Relaxed structures: Pt3Pd2Zn4

Films of Pt3Pd2Zn4 were cut with (0001), (10-10), (11-20) or (10-11) faces. Each has the bulk's composition, and bare surfaces. Indices refer to the conventional cell of the ordered crystal (P-3m1). The in-plane lattice was held at the bulk's, and all atoms relaxed.

The (0001) surface of Pt3Pd2Zn4 (P-3m1), 8.0 Å film, relaxed in r2SCAN:
9
Lattice="4.2835 0 0 -2.1418 3.7097 0 0 0 19.7744" pbc="T T F"
Pt 2.142 1.237 6.653
Zn 0 0 7.039
Pd 0 2.473 8.087
Zn 2.142 1.237 9.1
Pt 0 0 9.887
Zn 0 2.473 10.674
Pd 2.142 1.237 11.687
Zn 0 0 12.735
Pt 0 2.473 13.122

The (0001) surface of Pt3Pd2Zn4 (P-3m1), 8.0 Å film, relaxed in PBEsol:
9
Lattice="4.2643 0 0 -2.1322 3.693 0 0 0 19.7744" pbc="T T F"
Pt 2.132 1.231 6.67
Zn 0 0 7.075
Pd 0 2.462 8.09
Zn 2.132 1.231 9.11
Pt 0 0 9.887
Zn 0 2.462 10.665
Pd 2.132 1.231 11.684
Zn 0 0 12.7
Pt 0 2.462 13.104

The (10-10) surface of Pt3Pd2Zn4 (P-3m1), 11.1 Å film, relaxed in r2SCAN:
27
Lattice="4.2835 0 0 0 8.0667 0 0 0 22.848" pbc="T T F"
Zn 0 7.134 6.495
Pd 0 1.695 6.635
Pt 0 4.529 6.664
Pt 2.142 0.045 7.623
Zn 2.142 2.816 7.57
Zn 2.142 5.525 7.596
Zn 0 0.815 8.97
Pt 0 3.333 9.043
Pd 0 6.321 8.958
Pt 2.142 4.671 10.143
Zn 2.142 7.222 10.133
Pd 2.142 1.738 10.212
Pt 0 0 11.424
Zn 0 5.372 11.372
Zn 0 2.695 11.476
Pd 2.142 6.329 12.636
Zn 2.142 0.844 12.715
Pt 2.142 3.396 12.705
Pt 0 4.733 13.805
Pd 0 1.746 13.89
Zn 0 7.252 13.878
Pt 2.142 8.022 15.225
Zn 2.142 2.542 15.252
Zn 2.142 5.251 15.278
Pt 0 3.538 16.184
Pd 0 6.372 16.213
Zn 0 0.933 16.353

The (10-10) surface of Pt3Pd2Zn4 (P-3m1), 11.1 Å film, relaxed in PBEsol:
27
Lattice="4.2643 0 0 0 8.0106 0 0 0 22.848" pbc="T T F"
Zn 0 7.087 6.508
Pd 0 1.689 6.667
Pt 0 4.484 6.681
Pt 2.132 0.061 7.645
Zn 2.132 2.814 7.585
Zn 2.132 5.492 7.605
Zn 0 0.801 8.989
Pd 0 6.259 8.961
Pt 0 3.316 9.057
Pt 2.132 4.631 10.145
Zn 2.132 7.176 10.138
Pd 2.132 1.741 10.217
Pt 0 0 11.424
Zn 0 5.331 11.368
Zn 0 2.679 11.48
Pd 2.132 6.27 12.631
Zn 2.132 0.834 12.711
Pt 2.132 3.379 12.703
Pt 0 4.695 13.791
Pd 0 1.752 13.887
Zn 0 7.209 13.859
Zn 2.132 2.519 15.243
Pt 2.132 7.949 15.203
Zn 2.132 5.197 15.263
Pt 0 3.526 16.167
Pd 0 6.322 16.181
Zn 0 0.924 16.34

The (10-11) surface of Pt3Pd2Zn4 (P-3m1), 10.1 Å film, relaxed in r2SCAN:
27
Lattice="4.2835 0 0 -2.1418 8.8788 0 0 0 22.7437" pbc="T T F"
Pd 0 7.927 6.833
Zn 2.142 4.059 7.072
Zn 0 0.354 7.196
Pt 0 5.235 7.8
Pt 2.142 1.568 8.003
Pt 2.142 6.787 8.126
Zn 0 2.837 8.614
Zn 0 7.903 9.3
Pd 2.142 4.11 9.57
Pd 0 0.502 9.853
Zn 0 5.482 10.316
Zn 2.142 1.768 10.604
Pt 2.142 6.725 10.94
Pt 0 3.113 11.372
Pt 0 8.379 11.803
Zn 2.142 4.457 12.14
Zn 0 0.743 12.427
Pd 0 5.723 12.89
Pd 2.142 2.115 13.174
Zn 2.142 7.201 13.443
Zn 0 3.388 14.13
Pt 0 8.317 14.617
Pt 2.142 4.657 14.74
Pt 0 0.99 14.944
Zn 0 5.871 15.547
Zn 2.142 2.166 15.672
Pd 2.142 7.177 15.91

The (10-11) surface of Pt3Pd2Zn4 (P-3m1), 10.1 Å film, relaxed in PBEsol:
27
Lattice="4.2643 0 0 -2.1322 8.8209 0 0 0 22.7437" pbc="T T F"
Pd 0 7.848 6.87
Zn 2.132 4.004 7.068
Zn 0 0.346 7.205
Pt 0 5.193 7.807
Pt 2.132 1.537 8.034
Pt 2.132 6.724 8.137
Zn 0 2.807 8.637
Zn 0 7.846 9.322
Pd 2.132 4.092 9.562
Pd 0 0.491 9.866
Zn 0 5.446 10.314
Zn 2.132 1.759 10.616
Pt 2.132 6.688 10.929
Pt 0 3.092 11.372
Pt 0 8.317 11.814
Zn 2.132 4.426 12.127
Zn 0 0.738 12.43
Pd 0 5.693 12.877
Pd 2.132 2.092 13.182
Zn 2.132 7.16 13.422
Zn 0 3.377 14.107
Pt 0 8.281 14.606
Pt 2.132 4.648 14.71
Pt 0 0.992 14.936
Zn 0 5.839 15.538
Zn 2.132 2.18 15.676
Pd 2.132 7.158 15.873
